Relaxed structures: Ta6FeAlGa

A uniaxial stress strained Ta6FeAlGa along [0001]. Positive strain is tensile. The atoms and the rest of the lattice relaxed, so that the only stress is the imposed one.

Ta6FeAlGa (P-6), -0.5% uniaxial strain along [0001], relaxed in r2SCAN (VASP):
{"group": "P-6", "cell": {"a": 7.269, "c": 3.252}, "sites": [["Al", "1d", "1/3", "2/3", 0.5], ["Fe", "1e", "2/3", "1/3", 0], ["Ga", "1b", 0, 0, 0.5], ["Ta", "3j", 0.0711, 0.3315, 0], ["Ta", "3k", 0.4133, 0.3327, 0.5]]}

Ta6FeAlGa (P-6), -0.5% uniaxial strain along [0001], relaxed in PBEsol (GPAW):
{"group": "P-6", "cell": {"a": 7.251, "c": 3.232}, "sites": [["Al", "1d", "1/3", "2/3", 0.5], ["Fe", "1e", "2/3", "1/3", 0], ["Ga", "1b", 0, 0, 0.5], ["Ta", "3j", 0.069, 0.3319, 0], ["Ta", "3k", 0.4123, 0.3328, 0.5]]}

Ta6FeAlGa (P-6), +0.5% uniaxial strain along [0001], relaxed in r2SCAN (VASP):
{"group": "P-6", "cell": {"a": 7.24, "c": 3.285}, "sites": [["Al", "1d", "1/3", "2/3", 0.5], ["Fe", "1e", "2/3", "1/3", 0], ["Ga", "1b", 0, 0, 0.5], ["Ta", "3j", 0.0721, 0.3315, 0], ["Ta", "3k", 0.4138, 0.3326, 0.5]]}

Ta6FeAlGa (P-6), +0.5% uniaxial strain along [0001], relaxed in PBEsol (GPAW):
{"group": "P-6", "cell": {"a": 7.223, "c": 3.264}, "sites": [["Al", "1d", "1/3", "2/3", 0.5], ["Fe", "1e", "2/3", "1/3", 0], ["Ga", "1b", 0, 0, 0.5], ["Ta", "3j", 0.0701, 0.3319, 0], ["Ta", "3k", 0.4129, 0.3328, 0.5]]}

Ta6FeAlGa (P-6), +1% uniaxial strain along [0001], relaxed in r2SCAN (VASP):
{"group": "P-6", "cell": {"a": 7.227, "c": 3.301}, "sites": [["Al", "1d", "1/3", "2/3", 0.5], ["Fe", "1e", "2/3", "1/3", 0], ["Ga", "1b", 0, 0, 0.5], ["Ta", "3j", 0.0725, 0.3315, 0], ["Ta", "3k", 0.414, 0.3325, 0.5]]}

Ta6FeAlGa (P-6), +1% uniaxial strain along [0001], relaxed in PBEsol (GPAW):
{"group": "P-6", "cell": {"a": 7.209, "c": 3.281}, "sites": [["Al", "1d", "1/3", "2/3", 0.5], ["Fe", "1e", "2/3", "1/3", 0], ["Ga", "1b", 0, 0, 0.5], ["Ta", "3j", 0.0706, 0.3318, 0], ["Ta", "3k", 0.4131, 0.3328, 0.5]]}

Ta6FeAlGa (P-6), +1% uniaxial strain along [0001], other dimensions held, relaxed in r2SCAN (VASP):
{"group": "P-6", "cell": {"a": 7.254, "c": 3.301}, "sites": [["Al", "1d", "1/3", "2/3", 0.5], ["Fe", "1e", "2/3", "1/3", 0], ["Ga", "1b", 0, 0, 0.5], ["Ta", "3j", 0.0721, 0.3314, 0], ["Ta", "3k", 0.4142, 0.3326, 0.5]]}

Ta6FeAlGa (P-6), +1% uniaxial strain along [0001], other dimensions held, relaxed in PBEsol (GPAW):
{"group": "P-6", "cell": {"a": 7.237, "c": 3.281}, "sites": [["Al", "1d", "1/3", "2/3", 0.5], ["Fe", "1e", "2/3", "1/3", 0], ["Ga", "1b", 0, 0, 0.5], ["Ta", "3j", 0.0701, 0.3318, 0], ["Ta", "3k", 0.4133, 0.3328, 0.5]]}
